Sr3Ca3GeS8 (R-3m)

This crystal was built from Sr3Ca3SnS8 (R-3m) by replacing Sn by Ge.

The geometry is from r2SCAN (our DFT code, 500 eV cutoff) under symmetry constraints. Single-point runs followed with the hybrid HSE06 (our DFT code). Values from PBEsol (our DFT code) follow a separate relaxation.

Computing times, on virtual CPUs of a shared AMD EPYC server
Method | k-points | One run
r2SCAN (our DFT code) | 4×4×4 | 67 s on 1 CPU
PBEsol (our DFT code) | 4×4×4 | 31 s on 1 CPU
r2SCAN+rVV10 (our DFT code) | 4×4×4 | 25 s on 1 CPU
TASK (GPAW) | 4×4×4 | not given
HSE06 (our DFT code) | 2×2×2 | 54 s on 1 CPU
DD-r2SCANH+SOC (our DFT code) | 2×2×2 | 1.8 min on 4 CPUs
One run is the wall time to compute the 15-atom cell from scratch, at fixed geometry with those k-points, plus any analysis of its bands, orbitals and charges, which differs between methods. One run of DD-r2SCANH+SOC (our DFT code) leaves out the run for its permittivity.

The formation energy's elemental references include the S8 molecule.

Property | r2SCAN | HSE06 | PBEsol
Band gap (eV) | 0.92 | 1.55 | 0.59
Formation energy (eV/atom) | −1.976 | n/a | −1.768
Volume per atom (Å³) | 25.91 | n/a | 25.14
Bulk modulus (GPa) | n/a | n/a | 52
Harmonic-mean electron mass (m_e) | 0.373 | n/a | 0.330
Harmonic-mean hole mass (m_e) | 0.62 | n/a | 0.53

In r2SCAN the gap is direct; the valence edge is mainly S p; the conduction edge is mainly S p and Ge s. The hybrid DD-r2SCANH+SOC in our DFT code disagrees on the band gap, giving 2.12 eV.

At 0 K, r2SCAN finds no imaginary vibration at the zone centre.

The crystal is trigonal (R-3m). Its primitive cell in POSCAR format:
Sr3Ca3GeS8
1.0
4.0603 6.8044 2.3442
0 6.8044 -4.6884
-4.0603 6.8044 2.3442
S Ca Sr Ge
8 3 3 1
Direct
0.2546 0.2546 0.2546
0.7454 0.7454 0.7454
0.2152 0.7762 0.2152
0.7848 0.2238 0.7848
0.2152 0.2152 0.7762
0.7848 0.7848 0.2238
0.7762 0.2152 0.2152
0.2238 0.7848 0.7848
0.5 0.5 0
0 0.5 0.5
0.5 0 0.5
0 0 0.5
0.5 0 0
0 0.5 0
0 0 0

Sr has 6 S at 2.95 to 2.98 Å; Ca has 6 S at 2.84 to 2.87 Å; Ge has 6 S at 2.49 Å.